Crystal record: ZrScNi4Si4 (Cmmm)

This crystal was derived from ScNi2Si2 (I4/mmm) by replacing 50% of the Sc by Zr in an ordered pattern.

The geometry is from PBEsol (VASP, 450 eV cutoff) under symmetry constraints. Values from the machine-learned potential PET-OMAD-S follow a separate relaxation.

Computing times, on virtual CPUs of a shared Intel Xeon server
Method | k-points | One run
PBEsol (VASP) | 6×6×6 | 2.6 min on 1 CPU
r2SCAN (VASP) | 6×6×6 | 3.7 min on 4 CPUs
PET-OMAD-S | n/a | under 1 s on 1 CPU
One run is the wall time to compute the 10-atom cell from scratch, at fixed geometry with those k-points, plus any analysis of its bands, orbitals and charges, which differs between methods.

The properties listed below are for a state with no moment on Ni. The thermal expansion is from quasi-harmonic theory to first order, for the perfect crystal. Against 85 measured crystals, PBEsol's mean coefficient was typically 8% off in insulators and 12% in metals, mostly too low, and one time in ten a quarter off or more. The phonons were computed in supercells, with k-meshes of their own and a smearing of 0.3 eV. The learned potential's expansion is only a rough guide: typically 10% off PBEsol's, and at times a third or more. A metal's electrons add a small part, which the learned potential leaves out. The heat capacity is that of harmonic phonons and any free electrons at the static lattice, with the work of expansion. Against 97 measured crystals, PBEsol's heat capacity was typically 1.5% off, and one time in ten 5% or more.

Property | PBEsol | PET-OMAD-S
Formation energy (eV/atom) | −0.879 | n/a
Volume per atom (Å³) | 13.47 | 13.48
Mean linear thermal expansion coefficient at 300 K (10⁻⁶/K) | 8.93 | 10.41
Heat capacity at constant pressure at 300 K (J/(K·mol of atoms)) | 22.4 | 22.1

It has no band gap in PBEsol, and the states at the Fermi level are mainly Ni d.

At 0 K, PBEsol finds no imaginary vibration at the zone centre.

{"space_group": "Cmmm (No. 65)", "abc_angstrom": [5.293, 9.607, 5.299], "angles": [90, 90, 90], "sites": [["Si", "4j", 0, 0.1202, 0.5], ["Si", "4i", 0, 0.3801, 0], ["Zr", "2a", 0, 0, 0], ["Sc", "2c", 0, 0.5, 0.5], ["Ni", "8m", 0.25, 0.25, 0.2488]]}